Magnetic moments of NaNi2P2O8 (P21/c)

The starting structure is that of LiV2P2O8 (P21), with V replaced by Ni, and Li replaced by Na.

VASP relaxed the atoms and the lattice in PBE+U, with PBE PAW potentials (O, Na_pv, P, Ni_pv), a 520 eV cutoff, Gaussian smearing of 0.05 eV, U = 6.2 eV on Ni d and 5×2×4 k-points along the computed cell's own vectors. r2SCAN was run once at that geometry, with no U, from the same starting spins. The spins are collinear and spin–orbit coupling is left out, so no moment has an orbital part. An atom's moment is the part within a sphere round it, so the atoms' moments needn't add up to the cell's. In a test, such moments on V to Ni lay typically 0.2 to 0.4 μB from measured ordered moments. In a test, a search of spin orders like the one below ended with antiparallel spins for three in four known antiferromagnets, and with parallel ones for seven in eight ferromagnets.

Computing times, on virtual CPUs of a shared Intel Xeon server
Method | k-points | Work | Runs | Total CPU time
PBE+U (VASP) | 5×2×4 | 1 cell of 26 atoms, relaxed | 12 | 12 h
r2SCAN (VASP) | 5×2×4 | 1 cell of 26 atoms, fixed geometry | 1 | 68 min
A total includes any relaxation, mostly from another method's geometry, and further runs for band edges, spin states, other properties or references, whose cells and meshes can differ.

In a metal, r2SCAN tends to overstate moments. The PBE+U formation energy is against the pure elements, each relaxed by the same method but with no U on Ni. It includes the fitted corrections of Wang et al. (2021) that the Materials Project uses: −0.687 eV for each O and −2.541 eV for each Ni. In a test on known compounds, such values lay typically 0.05 eV per atom from measured enthalpies, and over 0.18 in one case of ten. It doesn't show whether the crystal is stable against other compounds.

The crystal is monoclinic, P21/c (No. 14), with a = 4.956 Å, b = 10.238 Å, c = 7.613 Å, β = 128.9°. These and the sites are of the conventional cell, and the computed one has 26 atoms.

Element | Site | Position | Spin moment in PBE+U (μB) | Spin moment in r2SCAN (μB)
O | 4e | 0.2564, 0.1754, 0.4657 | −0.07 | −0.01
O | 4e | 0.8505, 0.1750, 0.0606 | −0.05 | 0.00
O | 4e | 0.4952, 0.1166, 0.2542 | −0.04 | −0.01
O | 4e | 0.1021, 0.9581, 0.2519 | −0.09 | −0.03
Na | 2b | 1/2, 0, 0 | 0.00 | 0.00
P | 4e | 0.1968, 0.1030, 0.2626 | 0.02 | 0.02
Ni | 4e | 0.2553, 0.7762, 0.2395 | 1.76 | 1.53

Net spin moment of the 26-atom cell: PBE+U gives 6.00 μB, r2SCAN gives 6.02 μB
Formation energy: PBE+U gives −2.146 eV/atom
Volume: PBE+U gives 11.56 Å³ per atom

In PBE+U the state given has parallel spins, and no gap or one of under 0.1 eV. Its spins started with sizes of 1 μB on Ni. The crystal was first relaxed from a start with parallel spins, and two other patterns of signs were then tried at that geometry. The first state is the one given. The nearest other had antiparallel spins that cancel, and lay 30 meV per atom of Ni above it. An order that wasn't tried may lie lower. The relaxation kept the symmetry of the atoms and their starting spins. Any distortions of under 0.02 Å were then averaged out. The crystal started in the space group P21 and ended in P21/c.